Relaxed structures: Mn2PdN

In Mn2PdN, one N atom in 8 was replaced by C, O or P. All runs used one cell of 32 atoms, in which the atoms and the lattice relaxed.

Mn2PdN (C2/m), spin-polarized, relaxed in PBEsol:
{"group": "C2/m", "cell": {"a": 4.847, "b": 2.804, "c": 6.676, "beta": 103.8}, "sites": [["Mn", "4i", 0.2241, 0, 0.6703], ["N", "2d", 0, 0.5, 0.5], ["Pd", "2a", 0, 0, 0]]}

Mn2PdN (C2/m), spin-polarized, relaxed in r2SCAN:
{"group": "C2/m", "cell": {"a": 5.015, "b": 2.97, "c": 6.781, "beta": 103.76}, "sites": [["Mn", "4i", 0.2328, 0, 0.6784], ["N", "2d", 0, 0.5, 0.5], ["Pd", "2a", 0, 0, 0]]}

C substituting for N in Mn2PdN (C2/m), 1 in 8, spin-polarized, relaxed in PBEsol:
{"group": "C2/m", "cell": {"a": 9.697, "b": 11.213, "c": 7.245, "beta": 116.61}, "sites": [["C", "2d", 0, 0.5, 0.5], ["Mn", "4i", 0.2235, 0, 0.6709], ["Mn", "4i", 0.2252, 0.5, 0.6691], ["Mn", "8j", 0.0263, 0.125, 0.3288], ["Mn", "8j", 0.0276, 0.375, 0.3327], ["Mn", "8j", 0.2231, 0.2502, 0.6708], ["N", "2c", 0, 0, 0.5], ["N", "4h", 0, 0.2499, 0.5], ["N", "8j", 0.2497, 0.125, 0.4998], ["Pd", "2a", 0, 0, 0], ["Pd", "2b", 0, 0.5, 0], ["Pd", "4g", 0, 0.2502, 0], ["Pd", "8j", 0.2493, 0.3752, 0.9988]]}

C substituting for N in Mn2PdN (C2/m), 1 in 8, spin-polarized, relaxed in r2SCAN:
{"group": "C2/m", "cell": {"a": 10.032, "b": 11.84, "c": 7.407, "beta": 117.3}, "sites": [["C", "2c", 0, 0, 0.5], ["Mn", "4i", 0.2228, 0.5, 0.6781], ["Mn", "4i", 0.2264, 0, 0.6788], ["Mn", "8j", 0.0267, 0.3748, 0.3203], ["Mn", "8j", 0.0274, 0.124, 0.3255], ["Mn", "8j", 0.223, 0.2499, 0.679], ["N", "2d", 0, 0.5, 0.5], ["N", "4h", 0, 0.2488, 0.5], ["N", "8j", 0.2497, 0.3749, 0.4995], ["Pd", "2a", 0, 0, 0], ["Pd", "2b", 0, 0.5, 0], ["Pd", "4g", 0, 0.2489, 0], ["Pd", "8j", 0.2494, 0.1247, 0.9991]]}

O substituting for N in Mn2PdN (C2/m), 1 in 8, spin-polarized, relaxed in PBEsol:
{"group": "C2/m", "cell": {"a": 9.696, "b": 11.263, "c": 7.29, "beta": 116.58}, "sites": [["Mn", "4i", 0.2233, 0.5, 0.6698], ["Mn", "4i", 0.2292, 0, 0.6777], ["Mn", "8j", 0.0274, 0.3759, 0.3326], ["Mn", "8j", 0.0279, 0.1307, 0.3186], ["Mn", "8j", 0.2226, 0.2492, 0.6689], ["N", "2d", 0, 0.5, 0.5], ["N", "4h", 0, 0.2499, 0.5], ["N", "8j", 0.2494, 0.1248, 0.4996], ["O", "2c", 0, 0, 0.5], ["Pd", "2a", 0, 0, 0], ["Pd", "2b", 0, 0.5, 0], ["Pd", "4g", 0, 0.2538, 0], ["Pd", "8j", 0.2497, 0.1253, 0.0022]]}

O substituting for N in Mn2PdN (C2/m), 1 in 8, spin-polarized, relaxed in r2SCAN:
{"group": "C2/m", "cell": {"a": 10.032, "b": 11.961, "c": 7.432, "beta": 117.21}, "sites": [["Mn", "4i", 0.2223, 0, 0.6773], ["Mn", "4i", 0.2277, 0.5, 0.685], ["Mn", "8j", 0.0275, 0.1249, 0.3223], ["Mn", "8j", 0.0284, 0.3713, 0.3147], ["Mn", "8j", 0.2214, 0.2508, 0.6769], ["N", "2c", 0, 0, 0.5], ["N", "4h", 0, 0.2519, 0.5], ["N", "8j", 0.25, 0.3755, 0.5002], ["O", "2d", 0, 0.5, 0.5], ["Pd", "2a", 0, 0, 0], ["Pd", "2b", 0, 0.5, 0], ["Pd", "4g", 0, 0.2473, 0], ["Pd", "8j", 0.2497, 0.3748, 0.0003]]}

P substituting for N in Mn2PdN (C2/m), 1 in 8, spin-polarized, relaxed in PBEsol:
{"group": "C2/m", "cell": {"a": 9.84, "b": 11.394, "c": 7.271, "beta": 116.88}, "sites": [["Mn", "4i", 0.2225, 0, 0.672], ["Mn", "4i", 0.2487, 0.5, 0.6764], ["Mn", "8j", 0.0245, 0.1227, 0.3307], ["Mn", "8j", 0.0363, 0.359, 0.3214], ["Mn", "8j", 0.2213, 0.2517, 0.6707], ["N", "2c", 0, 0, 0.5], ["N", "4h", 0, 0.2473, 0.5], ["N", "8j", 0.2463, 0.1262, 0.4998], ["P", "2d", 0, 0.5, 0.5], ["Pd", "2a", 0, 0, 0], ["Pd", "2b", 0, 0.5, 0], ["Pd", "4g", 0, 0.243, 0], ["Pd", "8j", 0.2462, 0.3756, 0.998]]}

P substituting for N in Mn2PdN (C2/m), 1 in 8, spin-polarized, relaxed in r2SCAN:
{"group": "C2/m", "cell": {"a": 10.238, "b": 12.086, "c": 7.417, "beta": 117.77}, "sites": [["Mn", "4i", 0.2216, 0, 0.6812], ["Mn", "4i", 0.2491, 0.5, 0.6863], ["Mn", "8j", 0.0244, 0.1235, 0.3232], ["Mn", "8j", 0.0367, 0.3625, 0.311], ["Mn", "8j", 0.2202, 0.2519, 0.679], ["N", "2c", 0, 0, 0.5], ["N", "4h", 0, 0.2475, 0.5], ["N", "8j", 0.2453, 0.1262, 0.4993], ["P", "2d", 0, 0.5, 0.5], ["Pd", "2a", 0, 0, 0], ["Pd", "2b", 0, 0.5, 0], ["Pd", "4g", 0, 0.24, 0], ["Pd", "8j", 0.245, 0.376, 0.9965]]}
